Zr2CB (P4/mmm)

Zr2CB was derived from Zr2CN (P4/mmm; itself made from ZrN by substitution) by replacing N by B.

We optimised the atoms and lattice with plane-wave PBEsol in VASP, keeping the symmetry. For comparison we relaxed it with the machine-learned potential MACE-MPA-0 and r2SCAN (VASP).

Computing times, on virtual CPUs of a shared server
Method | k-points | One run
PBEsol (VASP) | 11×11×8 | 46 s on 1 CPU
r2SCAN (VASP) | 11×11×8 | 4.4 min on 1 CPU
MACE-MPA-0 | n/a | under 1 s on 1 CPU
One run is the wall time to compute the 4-atom cell from scratch, at fixed geometry with those k-points, plus any analysis of its bands, orbitals and charges, which differs between methods.

The density of states is a broadened average over interpolated bands, and can be 20% or more from the value at the Fermi level itself. The formation energy's elemental references include diamond-cubic C. The Fermi velocity is from interpolated bands, which at times puts it 10 to 20% too low.

The crystal is tetragonal (P4/mmm). Its primitive cell in POSCAR format:
Zr2CB
1.0
3.3656 0 0
0 3.3656 0
0 0 4.7556
C B Zr
1 1 2
Direct
0 0 0
0.5 0.5 0.5
0 0 0.5
0.5 0.5 0

Formation energy (eV/atom): PBEsol gives −0.647, MACE-MPA-0 gives −0.606
Volume per atom (Å³): PBEsol gives 13.47, MACE-MPA-0 gives 14.04, r2SCAN gives 13.85
Bulk modulus (GPa): PBEsol gives 200, MACE-MPA-0 gives 207, r2SCAN gives 193
Density of states at E_F (states/eV per atom): PBEsol gives 0.35, r2SCAN gives 0.35
Shear modulus (GPa): PBEsol gives 126, MACE-MPA-0 gives 128, r2SCAN gives 124
Debye temperature from elasticity (K): PBEsol gives 619, MACE-MPA-0 gives 629, r2SCAN gives 617
Highest phonon at Γ (cm⁻¹): PBEsol gives 559, MACE-MPA-0 gives 477
Mean Fermi velocity (10⁵ m/s): PBEsol gives 6.8, r2SCAN gives 7.0

It has no band gap in PBEsol, and the states at the Fermi level are mainly Zr d and B p.

At 0 K, PBEsol finds no imaginary vibration at the zone centre.